Computed properties of Ni2CuIn (P4/mmm)

Ni2CuIn was modelled from Pd2CuIn (P4/mmm) by replacing Pd by Ni.

How was it computed?
The DFT code relaxed the cell in r2SCAN, with the DFT code's soft PAW datasets, plane waves to 500 eV, Gaussian smearing of 0.1 eV. A copy was also relaxed with PBEsol.

Computing times, on virtual CPUs of a shared AMD EPYC server
Method | k-points | One run
r2SCAN | 9×9×9 | 21 s on 1 CPU
PBEsol | 9×9×9 | 18 s on 1 CPU
r2SCAN+rVV10 | 9×9×9 | 12 s on 1 CPU
HSE06 | 7×7×7 | 32 s on 2 CPUs
HSE12s | 7×7×7 | 32 s on 2 CPUs
One run is the wall time to compute the 4-atom cell from scratch, at fixed geometry with those k-points, plus any analysis of its bands, orbitals and charges, which differs between methods.

The properties listed below are for a state with no moment on Ni. The plasma energy is the unscreened one, from the bands' slopes on the Fermi surface, which was sampled on a fine grid of its own, and not on the k-mesh. It is not the plasmon's energy, which is shifted by transitions between bands. Among metals that have been measured, Drude fits to optical data mostly come within 10% of such values for simple and noble metals. They are up to about 40% lower for transition metals and their compounds, and lower still for strongly correlated ones. The mean over directions is a root mean square. The resistivity is only the part that phonons cause in a perfect, ordered crystal, by the Boltzmann equation with harmonic phonons and no thermal expansion. In tests, half of 74 compounds measured 1.1 to 2 times r2SCAN's value, or 1.2 to 2.1 times PBEsol's, in part from their defects. A quarter measured more, carbides often several times as much, and a few about a third less than was computed. The mean over directions is the inverse of the mean conductivity, and is near a polycrystal's value.

Where are the atoms?
{"space_group": "P4/mmm (No. 123)", "abc_angstrom": [3.817, 3.817, 3.543], "angles": [90, 90, 90], "sites": [["Cu", "1a", 0, 0, 0], ["Ni", "2e", 0, 0.5, 0.5], ["In", "1c", 0.5, 0.5, 0]]}

What is known of its stability?
At 0 K, r2SCAN finds no imaginary vibration in a supercell of 144 atoms.

What does the calculation predict?
Method | Formation energy (eV/atom) | Volume per atom (Å³) | Resistivity from phonons at 300 K (mean over directions), in μΩ cm | Drude plasma energy (mean over directions), in eV
r2SCAN | −0.053 | 12.91 | 7.74 | 4.52
PBEsol | −0.080 | 12.76 | 7.49 | 4.43

It has no band gap in r2SCAN, and the states at the Fermi level are mainly Ni d. It has none in HSE06 or HSE12s either.